Crystal record: MgZnSe2 (P-6m2)

This crystal was modelled from MgZnO2 (P-6m2; itself made from MgO by substitution) by replacing O by Se.

Method
The geometry is from PBEsol (VASP, 450 eV cutoff) under symmetry constraints. Values from the machine-learned potential PET-MAD-S 1.6+D3(BJ) and r2SCAN (GPAW) follow a separate relaxation.

Computing times, on virtual CPUs of a shared Intel Xeon server
Method | k-points | One run
PBEsol (VASP) | 8×8×5 | not given
r2SCAN (GPAW) | 8×8×5 | 64 s on 2 CPUs
PET-MAD-S 1.6+D3(BJ) | n/a | under 1 s on 1 CPU
One run is the wall time to compute the 4-atom cell from scratch, at fixed geometry with those k-points, plus any analysis of its bands, orbitals and charges, which differs between methods.

Properties
Property | Method and value
Band gap (eV) | PBEsol gives 0.00, r2SCAN gives 0.53
Formation energy (eV/atom) | PBEsol gives −0.809, PET-MAD-S 1.6+D3(BJ) gives −1.022
Volume per atom (Å³) | PBEsol gives 23.17, PET-MAD-S 1.6+D3(BJ) gives 22.95, r2SCAN gives 23.51
Bulk modulus (GPa) | PBEsol gives 57, PET-MAD-S 1.6+D3(BJ) gives 59
Shear modulus (GPa) | PBEsol gives 18, PET-MAD-S 1.6+D3(BJ) gives 21
Debye temperature from elasticity (K) | PBEsol gives 234, PET-MAD-S 1.6+D3(BJ) gives 252

It has no band gap in PBEsol.

Stability
At 0 K, PBEsol finds it unstable, with imaginary vibration at the zone centre (down to 102i cm⁻¹).

Structure
Hexagonal, P-6m2 (No. 187), with a = 4.353 Å, c = 5.647 Å
Se 1e (2/3, 1/3, 0), 1d (1/3, 2/3, 1/2)
Mg 1c (1/3, 2/3, 0)
Zn 1f (2/3, 1/3, 1/2)

Mg has 5 Se at 2.51 to 2.82 Å; Zn has 5 Se at 2.51 to 2.82 Å.